Relaxed structures: Mg5ZnO6

In Mg5ZnO6, one Mg atom in 20 (site 3 of 3) was replaced by Al, Ag or In. All runs used one cell of 48 atoms, in which the atoms and the lattice relaxed.

Mg5ZnO6 (R3), relaxed in r2SCAN:
{"group": "R3", "cell": {"a": 5.67, "c": 15.253}, "sites": [["Mg", "3a", 0, 0, 0.1649], ["Mg", "3a", 0, 0, 0.4972], ["Mg", "9b", 0.0005, 0.6692, 0.998], ["O", "3a", 0, 0, 0.0357], ["O", "3a", 0, 0, 0.3671], ["O", "3a", 0, 0, 0.6987], ["O", "9b", 0.0011, 0.6673, 0.2012], ["Zn", "3a", 0, 0, 0.8299]]}

Mg5ZnO6 (R3), relaxed in PBEsol:
{"group": "R3", "cell": {"a": 5.685, "c": 15.254}, "sites": [["Mg", "3a", 0, 0, 0.5029], ["Mg", "3a", 0, 0, 0.8346], ["Mg", "9b", 0.003, 0.6669, 0.6685], ["O", "3a", 0, 0, 0.3014], ["O", "3a", 0, 0, 0.6334], ["O", "3a", 0, 0, 0.964], ["O", "9b", 0.0008, 0.6673, 0.1324], ["Zn", "3a", 0, 0, 0.1703]]}

Mg5ZnO6 (R3), relaxed in HSE06:
{"group": "R3", "cell": {"a": 5.671, "c": 15.283}, "sites": [["Mg", "3a", 0, 0, 0.5028], ["Mg", "3a", 0, 0, 0.8354], ["Mg", "9b", 0.0024, 0.6673, 0.6688], ["O", "3a", 0, 0, 0.3013], ["O", "3a", 0, 0, 0.6327], ["O", "3a", 0, 0, 0.9644], ["O", "9b", 0.0002, 0.6654, 0.132], ["Zn", "3a", 0, 0, 0.1701]]}

Al substituting for Mg (site 3 of 3) in Mg5ZnO6 (R3), 1 in 20, relaxed in r2SCAN:
{"group": "R3", "cell": {"a": 11.327, "c": 15.336}, "sites": [["Al", "3a", 0, 0, 0.4965], ["Mg", "3a", 0, 0, 0.1623], ["Mg", "9b", 0.0007, 0.667, 0.3307], ["Mg", "9b", 0.001, 0.1684, 0.3317], ["Mg", "9b", 0.0013, 0.5019, 0.1639], ["Mg", "9b", 0.1661, 0, 0.9967], ["Mg", "9b", 0.1662, 0.3338, 0.8296], ["Mg", "9b", 0.1665, 0.0012, 0.6654], ["O", "3a", 0, 0, 0.0344], ["O", "3a", 0, 0, 0.3788], ["O", "3a", 0, 0, 0.7007], ["O", "9b", 0.0001, 0.1658, 0.2028], ["O", "9b", 0.0001, 0.5001, 0.0352], ["O", "9b", 0.0006, 0.4996, 0.3664], ["O", "9b", 0.0006, 0.668, 0.8681], ["O", "9b", 0.0022, 0.1522, 0.5323], ["O", "9b", 0.1642, 0.4965, 0.5342], ["O", "9b", 0.1669, 0.3339, 0.0331], ["Zn", "3a", 0, 0, 0.8313], ["Zn", "9b", 0.0015, 0.5025, 0.8296]]}

Al substituting for Mg (site 3 of 3) in Mg5ZnO6 (R3), 1 in 20, relaxed in PBEsol:
{"group": "R3", "cell": {"a": 11.35, "c": 15.349}, "sites": [["Al", "3a", 0, 0, 0.4966], ["Mg", "3a", 0, 0, 0.1626], ["Mg", "9b", 0.0002, 0.1659, 0.9968], ["Mg", "9b", 0.0009, 0.6673, 0.3308], ["Mg", "9b", 0.0012, 0.1686, 0.3319], ["Mg", "9b", 0.0013, 0.5019, 0.1644], ["Mg", "9b", 0.1662, 0.3338, 0.8294], ["Mg", "9b", 0.1668, 0.0016, 0.6656], ["O", "3a", 0, 0, 0.0347], ["O", "3a", 0, 0, 0.3785], ["O", "3a", 0, 0, 0.7006], ["O", "9b", 0.0001, 0.6658, 0.5346], ["O", "9b", 0.0002, 0.5001, 0.0356], ["O", "9b", 0.0005, 0.4995, 0.366], ["O", "9b", 0.0007, 0.1666, 0.2027], ["O", "9b", 0.0013, 0.1523, 0.5322], ["O", "9b", 0.1648, 0.4973, 0.534], ["O", "9b", 0.1669, 0.3339, 0.0332], ["Zn", "3a", 0, 0, 0.8311], ["Zn", "9b", 0.0015, 0.5026, 0.8294]]}

Al substituting for Mg (site 3 of 3) in Mg5ZnO6 (R3), 1 in 20, relaxed in HSE06:
{"group": "R3", "cell": {"a": 11.332, "c": 15.354}, "sites": [["Al", "3a", 0, 0, 0.4965], ["Mg", "3a", 0, 0, 0.1624], ["Mg", "9b", 0.0007, 0.6669, 0.3306], ["Mg", "9b", 0.0009, 0.1684, 0.3317], ["Mg", "9b", 0.0012, 0.502, 0.1637], ["Mg", "9b", 0.166, 0.3337, 0.8298], ["Mg", "9b", 0.1662, 0.0009, 0.6654], ["Mg", "9b", 0.1663, 0.0003, 0.9968], ["O", "3a", 0, 0, 0.0345], ["O", "3a", 0, 0, 0.379], ["O", "3a", 0, 0, 0.7007], ["O", "9b", 0.0002, 0.1659, 0.2028], ["O", "9b", 0.0006, 0.6683, 0.8681], ["O", "9b", 0.0007, 0.4997, 0.3667], ["O", "9b", 0.0023, 0.1522, 0.5322], ["O", "9b", 0.1642, 0.4962, 0.5344], ["O", "9b", 0.1666, 0.3334, 0.3684], ["O", "9b", 0.1668, 0.3338, 0.033], ["Zn", "3a", 0, 0, 0.8314], ["Zn", "9b", 0.0015, 0.5028, 0.8294]]}

Ag substituting for Mg (site 3 of 3) in Mg5ZnO6 (R3), 1 in 20, spin-polarized, relaxed in r2SCAN:
{"group": "R3", "cell": {"a": 11.466, "c": 15.058}, "sites": [["Ag", "3a", 0, 0, 0.5094], ["Mg", "3a", 0, 0, 0.1659], ["Mg", "9b", 0.0005, 0.6671, 0.3321], ["Mg", "9b", 0.0005, 0.1696, 0.3353], ["Mg", "9b", 0.1619, 0.4945, 0.3315], ["Mg", "9b", 0.1643, 0.0006, 0.9967], ["Mg", "9b", 0.1665, 0.3348, 0.8319], ["Mg", "9b", 0.1674, 0.8291, 0.4985], ["O", "3a", 0, 0, 0.0347], ["O", "3a", 0, 0, 0.3663], ["O", "3a", 0, 0, 0.6883], ["O", "9b", 0.0001, 0.6653, 0.5334], ["O", "9b", 0.0021, 0.1646, 0.8641], ["O", "9b", 0.0031, 0.5015, 0.697], ["O", "9b", 0.1431, 0.4752, 0.2017], ["O", "9b", 0.165, 0.0034, 0.2032], ["O", "9b", 0.165, 0.8316, 0.3684], ["O", "9b", 0.1678, 0.8322, 0.6997], ["Zn", "3a", 0, 0, 0.8262], ["Zn", "9b", 0.0086, 0.5057, 0.8305]]}

Ag substituting for Mg (site 3 of 3) in Mg5ZnO6 (R3), 1 in 20, spin-polarized, relaxed in PBEsol:
{"group": "R3", "cell": {"a": 11.513, "c": 14.972}, "sites": [["Ag", "3a", 0, 0, 0.511], ["Mg", "3a", 0, 0, 0.1671], ["Mg", "9b", 0.0001, 0.666, 0.9993], ["Mg", "9b", 0.0005, 0.1694, 0.337], ["Mg", "9b", 0.1623, 0.4942, 0.3314], ["Mg", "9b", 0.1639, 0.0006, 0.9971], ["Mg", "9b", 0.1662, 0.3349, 0.8321], ["Mg", "9b", 0.1668, 0.8288, 0.4993], ["O", "3a", 0, 0, 0.0349], ["O", "3a", 0, 0, 0.3669], ["O", "3a", 0, 0, 0.6873], ["O", "9b", 0.0019, 0.164, 0.8632], ["O", "9b", 0.0021, 0.6681, 0.866], ["O", "9b", 0.0036, 0.5017, 0.6965], ["O", "9b", 0.1441, 0.4752, 0.2003], ["O", "9b", 0.165, 0.8313, 0.3683], ["O", "9b", 0.1651, 0.0029, 0.2033], ["O", "9b", 0.1676, 0.3355, 0.6986], ["Zn", "3a", 0, 0, 0.8265], ["Zn", "9b", 0.0094, 0.5063, 0.8308]]}

Ag substituting for Mg (site 3 of 3) in Mg5ZnO6 (R3), 1 in 20, spin-polarized, relaxed in HSE06:
{"group": "R3", "cell": {"a": 11.449, "c": 15.152}, "sites": [["Ag", "3a", 0, 0, 0.5065], ["Mg", "3a", 0, 0, 0.165], ["Mg", "9b", 0.0005, 0.6669, 0.3318], ["Mg", "9b", 0.0005, 0.1701, 0.3341], ["Mg", "9b", 0.1624, 0.4952, 0.3313], ["Mg", "9b", 0.1646, 0.0007, 0.9965], ["Mg", "9b", 0.1666, 0.3346, 0.8316], ["Mg", "9b", 0.1677, 0.8295, 0.4981], ["O", "3a", 0, 0, 0.0348], ["O", "3a", 0, 0, 0.3668], ["O", "3a", 0, 0, 0.6898], ["O", "9b", 0.0004, 0.6656, 0.5339], ["O", "9b", 0.0021, 0.1651, 0.8649], ["O", "9b", 0.0028, 0.5013, 0.6976], ["O", "9b", 0.1446, 0.4773, 0.2023], ["O", "9b", 0.1649, 0.0035, 0.2032], ["O", "9b", 0.1652, 0.8318, 0.3686], ["O", "9b", 0.1677, 0.8322, 0.7003], ["Zn", "3a", 0, 0, 0.8264], ["Zn", "9b", 0.0078, 0.505, 0.8303]]}

In substituting for Mg (site 3 of 3) in Mg5ZnO6 (R3), 1 in 20, relaxed in r2SCAN:
{"group": "R3", "cell": {"a": 11.395, "c": 15.409}, "sites": [["In", "3a", 0, 0, 0.4988], ["Mg", "3a", 0, 0, 0.1635], ["Mg", "9b", 0.0003, 0.6653, 0.9978], ["Mg", "9b", 0.0017, 0.1707, 0.3279], ["Mg", "9b", 0.1641, 0.4972, 0.3351], ["Mg", "9b", 0.1654, 0.0007, 0.9973], ["Mg", "9b", 0.1666, 0.8328, 0.8304], ["Mg", "9b", 0.1676, 0.8302, 0.4984], ["O", "3a", 0, 0, 0.035], ["O", "3a", 0, 0, 0.3596], ["O", "3a", 0, 0, 0.6981], ["O", "9b", 0, 0.6661, 0.5351], ["O", "9b", 0.0002, 0.178, 0.539], ["O", "9b", 0.0011, 0.5007, 0.0371], ["O", "9b", 0.0016, 0.167, 0.8676], ["O", "9b", 0.1661, 0.3334, 0.0313], ["O", "9b", 0.1661, 0.8315, 0.7014], ["O", "9b", 0.1665, 0.0014, 0.1998], ["Zn", "3a", 0, 0, 0.83], ["Zn", "9b", 0.0044, 0.5036, 0.8279]]}

In substituting for Mg (site 3 of 3) in Mg5ZnO6 (R3), 1 in 20, relaxed in PBEsol:
{"group": "R3", "cell": {"a": 11.418, "c": 15.415}, "sites": [["In", "3a", 0, 0, 0.4991], ["Mg", "3a", 0, 0, 0.1636], ["Mg", "9b", 0.0004, 0.6652, 0.9979], ["Mg", "9b", 0.0019, 0.1709, 0.3284], ["Mg", "9b", 0.1644, 0.4971, 0.3352], ["Mg", "9b", 0.1651, 0.0004, 0.9973], ["Mg", "9b", 0.1667, 0.8327, 0.8301], ["Mg", "9b", 0.1674, 0.8301, 0.4987], ["O", "3a", 0, 0, 0.0351], ["O", "3a", 0, 0, 0.3606], ["O", "3a", 0, 0, 0.6981], ["O", "9b", 0.0007, 0.6668, 0.8683], ["O", "9b", 0.0011, 0.5008, 0.0373], ["O", "9b", 0.0018, 0.1668, 0.8673], ["O", "9b", 0.1564, 0.4891, 0.2051], ["O", "9b", 0.1661, 0.3334, 0.0315], ["O", "9b", 0.1663, 0.8316, 0.7009], ["O", "9b", 0.1665, 0.001, 0.1999], ["Zn", "3a", 0, 0, 0.8298], ["Zn", "9b", 0.0049, 0.504, 0.8278]]}

In substituting for Mg (site 3 of 3) in Mg5ZnO6 (R3), 1 in 20, relaxed in HSE06:
{"group": "R3", "cell": {"a": 11.399, "c": 15.434}, "sites": [["In", "3a", 0, 0, 0.4987], ["Mg", "3a", 0, 0, 0.1633], ["Mg", "9b", 0.0002, 0.6654, 0.9976], ["Mg", "9b", 0.0015, 0.1706, 0.3279], ["Mg", "9b", 0.1641, 0.4973, 0.3349], ["Mg", "9b", 0.1656, 0.0008, 0.9972], ["Mg", "9b", 0.1666, 0.8329, 0.8304], ["Mg", "9b", 0.1675, 0.8302, 0.4982], ["O", "3a", 0, 0, 0.035], ["O", "3a", 0, 0, 0.3607], ["O", "3a", 0, 0, 0.6981], ["O", "9b", 0, 0.4995, 0.6981], ["O", "9b", 0.0003, 0.6661, 0.5352], ["O", "9b", 0.0006, 0.1769, 0.5387], ["O", "9b", 0.001, 0.5006, 0.0369], ["O", "9b", 0.0014, 0.1672, 0.8677], ["O", "9b", 0.1662, 0.8316, 0.7016], ["O", "9b", 0.1665, 0.0016, 0.2], ["Zn", "3a", 0, 0, 0.83], ["Zn", "9b", 0.0046, 0.5037, 0.828]]}
